Computed properties of Sr3Hf2TiO9 (P-3m1)

Sr3Hf2TiO9 was derived from Sr3Hf2ZrO9 (P-3m1; itself made from SrHfO3 by substitution) by replacing Zr by Ti.

Method
Structure relaxed by PBEsol in the program VASP. Relaxed separately: the machine-learned potential SevenNet-0.

Computing times, on virtual CPUs of a shared server
Method | k-points | One run
PBEsol (VASP) | 7×7×5 | 3.5 min on 2 CPUs
SevenNet-0 | n/a | under 1 s on 1 CPU
One run is the wall time to compute the 15-atom cell from scratch, at fixed geometry with those k-points, plus any analysis of its bands, orbitals and charges, which differs between methods.

A machine-learned potential finds that this structure, once disturbed, distorts and gains at least 10 meV per atom.

Properties
Band gap (eV): PBEsol gives 2.70
Formation energy (eV/atom): PBEsol gives −3.405, SevenNet-0 gives −3.322
Volume per atom (Å³): PBEsol gives 13.07, SevenNet-0 gives 13.53
Harmonic-mean electron mass (m_e): PBEsol gives 0.641

In PBEsol the gap is indirect; the valence edge is mainly O p; the conduction edge is mainly Ti d and Hf d.

Stability
At 0 K, SevenNet-0 finds it unstable, with imaginary vibration at the zone centre (down to 96i cm⁻¹).

Structure
The crystal is trigonal (P-3m1). Its primitive cell in extended XYZ format, in Å:
15
Lattice="5.6943 0 0 -2.8471 4.9314 0 0 0 6.9828" pbc="T T T"
O 2.847 0 0
O -1.461 4.131 2.372
O 1.461 4.131 2.372
O 0 1.601 2.372
O 4.308 0.8 4.611
O 1.386 0.8 4.611
O 2.847 3.331 4.611
O 1.424 2.466 0
O -1.424 2.466 0
Sr 2.847 1.644 2.356
Sr 0 3.288 4.627
Sr 0 0 0
Ti 0 0 3.491
Hf 0 3.288 1.202
Hf 2.847 1.644 5.781

Hf has 6 O at 2.04 to 2.05 Å; Ti has 6 O at 1.95 Å.